Relaxed structures: Ag2CuSbTe4

In Ag2CuSbTe4, every Cu atom was replaced by Li, Au or Hg. Each began in the structure of Ag2CuSbTe4, and the atoms and the lattice relaxed within its symmetry.

Ag2CuSbTe4 (I-42m), relaxed in PBEsol (VASP):
{"group": "I-42m", "cell": {"a": 6.204, "c": 12.596}, "sites": [["Ag", "4d", 0, 0.5, 0.25], ["Cu", "2a", 0, 0, 0], ["Sb", "2b", 0, 0, 0.5], ["Te", "8i", 0.228, 0.228, 0.8755]]}

Ag2CuSbTe4 (I-42m), relaxed in BEEF-vdW (VASP):
{"group": "I-42m", "cell": {"a": 6.349, "c": 13.163}, "sites": [["Ag", "4d", 0, 0.5, 0.25], ["Cu", "2a", 0, 0, 0], ["Sb", "2b", 0, 0, 0.5], ["Te", "8i", 0.232, 0.232, 0.8782]]}

Ag2LiSbTe4 (I-42m), relaxed in BEEF-vdW (VASP):
{"group": "I-42m", "cell": {"a": 6.579, "c": 12.891}, "sites": [["Ag", "4d", 0, 0.5, 0.25], ["Li", "2a", 0, 0, 0], ["Sb", "2b", 0, 0, 0.5], ["Te", "8i", 0.2476, 0.2476, 0.3742]]}

Ag2AuSbTe4 (I-42m), relaxed in PBEsol (VASP):
{"group": "I-42m", "cell": {"a": 6.353, "c": 12.584}, "sites": [["Ag", "4d", 0, 0.5, 0.25], ["Au", "2a", 0, 0, 0], ["Sb", "2b", 0, 0, 0.5], ["Te", "8i", 0.2397, 0.2397, 0.8711]]}

Ag2AuSbTe4 (I-42m), relaxed in BEEF-vdW (VASP):
{"group": "I-42m", "cell": {"a": 6.534, "c": 13.033}, "sites": [["Ag", "4d", 0, 0.5, 0.25], ["Au", "2a", 0, 0, 0], ["Sb", "2b", 0, 0, 0.5], ["Te", "8i", 0.2444, 0.2444, 0.8739]]}

Ag2HgSbTe4 (I-42m), relaxed in PBEsol (VASP):
{"group": "I-42m", "cell": {"a": 6.511, "c": 12.666}, "sites": [["Ag", "4d", 0, 0.5, 0.25], ["Hg", "2a", 0, 0, 0], ["Sb", "2b", 0, 0, 0.5], ["Te", "8i", 0.2464, 0.2464, 0.8658]]}

Ag2HgSbTe4 (I-42m), relaxed in BEEF-vdW (VASP):
{"group": "I-42m", "cell": {"a": 6.709, "c": 13.134}, "sites": [["Ag", "4d", 0, 0.5, 0.25], ["Hg", "2a", 0, 0, 0], ["Sb", "2b", 0, 0, 0.5], ["Te", "8i", 0.2492, 0.2492, 0.3684]]}
